Relaxed structures: TiCuSb

One point defect at a time was put into TiCuSb: Ti vacancy; Cu vacancy; Cu interstitial. The perfect cell has 30 atoms. Its lattice was held, and the atoms relaxed.

TiCuSb (I4/mmm), relaxed in PBEsol:
{"group": "I4/mmm", "cell": {"a": 3.882, "c": 13.377}, "sites": [["Cu", "4c", 0, 0.5, 0], ["Sb", "4e", 0, 0, 0.3604], ["Ti", "4e", 0, 0, 0.158]]}

A neutral Ti vacancy in TiCuSb (I4/mmm), 30-atom cell, relaxed in r2SCAN:
{"group": "I4", "cell": {"a": 8.761, "c": 13.48}, "sites": [["Cu", "4b", 0, 0.5, 0.1964], ["Cu", "8c", 0.0957, 0.1995, 0.7007], ["Cu", "8c", 0.0992, 0.1996, 0.1989], ["Sb", "2a", 0, 0, 0.5629], ["Sb", "2a", 0, 0, 0.8552], ["Sb", "8c", 0.0978, 0.7089, 0.0593], ["Sb", "8c", 0.1008, 0.7011, 0.3383], ["Ti", "2a", 0, 0, 0.3619], ["Ti", "8c", 0.0983, 0.6983, 0.8564], ["Ti", "8c", 0.1, 0.6993, 0.5427]]}

A neutral Ti vacancy in TiCuSb (I4/mmm), 30-atom cell, relaxed in PBEsol:
{"group": "I4", "cell": {"a": 8.68, "c": 13.377}, "sites": [["Cu", "4b", 0, 0.5, 0.1956], ["Cu", "8c", 0.0966, 0.1992, 0.7009], ["Cu", "8c", 0.0994, 0.2002, 0.1993], ["Sb", "2a", 0, 0, 0.5637], ["Sb", "2a", 0, 0, 0.8574], ["Sb", "8c", 0.0974, 0.7112, 0.0592], ["Sb", "8c", 0.1011, 0.701, 0.3377], ["Ti", "2a", 0, 0, 0.3627], ["Ti", "8c", 0.0984, 0.6977, 0.8569], ["Ti", "8c", 0.0989, 0.6992, 0.5419]]}

A neutral Cu vacancy in TiCuSb (I4/mmm), 30-atom cell, relaxed in r2SCAN:
{"group": "C2/m", "cell": {"a": 12.39, "b": 13.48, "c": 8.761, "beta": 135.0}, "sites": [["Cu", "2b", 0, 0.5, 0], ["Cu", "4i", 0.1012, 0.5, 0.8036], ["Cu", "4i", 0.1097, 0, 0.8015], ["Cu", "4i", 0.1906, 0.5, 0.59], ["Cu", "4i", 0.1953, 0, 0.5841], ["Sb", "4h", 0, 0.1399, 0.5], ["Sb", "8j", 0.099, 0.3594, 0.2969], ["Sb", "8j", 0.1957, 0.1353, 0.0991], ["Ti", "4h", 0, 0.3424, 0.5], ["Ti", "8j", 0.0996, 0.1576, 0.3], ["Ti", "8j", 0.2034, 0.3405, 0.1009]]}

A neutral Cu vacancy in TiCuSb (I4/mmm), 30-atom cell, relaxed in PBEsol:
{"group": "C2/m", "cell": {"a": 12.275, "b": 13.377, "c": 8.68, "beta": 135.0}, "sites": [["Cu", "2b", 0, 0.5, 0], ["Cu", "4i", 0.1007, 0.5, 0.8031], ["Cu", "4i", 0.1076, 0, 0.8007], ["Cu", "4i", 0.1919, 0.5, 0.59], ["Cu", "4i", 0.1974, 0, 0.5902], ["Sb", "4h", 0, 0.1395, 0.5], ["Sb", "8j", 0.0988, 0.3598, 0.2962], ["Sb", "8j", 0.1949, 0.1339, 0.0991], ["Ti", "4h", 0, 0.3418, 0.5], ["Ti", "8j", 0.0998, 0.1583, 0.3011], ["Ti", "8j", 0.2038, 0.3391, 0.1001]]}

A neutral Cu interstitial in TiCuSb (I4/mmm), 30-atom cell, relaxed in r2SCAN:
{"group": "C2/m", "cell": {"a": 12.39, "b": 13.48, "c": 8.761, "beta": 135.0}, "sites": [["Cu", "2c", 0, 0, 0.5], ["Cu", "4i", 0.088, 0.5, 0.6899], ["Cu", "4i", 0.109, 0.5, 0.3017], ["Cu", "4i", 0.1169, 0, 0.3331], ["Cu", "4i", 0.1367, 0, 0.0605], ["Cu", "4i", 0.1956, 0.5, 0.0803], ["Sb", "4g", 0, 0.3641, 0], ["Sb", "8j", 0.0934, 0.135, 0.7932], ["Sb", "8j", 0.1941, 0.3608, 0.5972], ["Ti", "4g", 0, 0.1667, 0], ["Ti", "8j", 0.1092, 0.3312, 0.8213], ["Ti", "8j", 0.2037, 0.1598, 0.6076]]}

A neutral Cu interstitial in TiCuSb (I4/mmm), 30-atom cell, relaxed in PBEsol:
{"group": "C2/m", "cell": {"a": 12.275, "b": 13.377, "c": 8.68, "beta": 135.0}, "sites": [["Cu", "2c", 0, 0, 0.5], ["Cu", "4i", 0.0794, 0.5, 0.6882], ["Cu", "4i", 0.115, 0.5, 0.3013], ["Cu", "4i", 0.1156, 0, 0.3278], ["Cu", "4i", 0.1445, 0, 0.0655], ["Cu", "4i", 0.1968, 0.5, 0.0831], ["Sb", "4g", 0, 0.3634, 0], ["Sb", "8j", 0.0909, 0.1344, 0.7907], ["Sb", "8j", 0.1905, 0.3622, 0.5939], ["Ti", "4g", 0, 0.1656, 0], ["Ti", "8j", 0.1136, 0.3304, 0.8288], ["Ti", "8j", 0.2035, 0.1615, 0.6084]]}
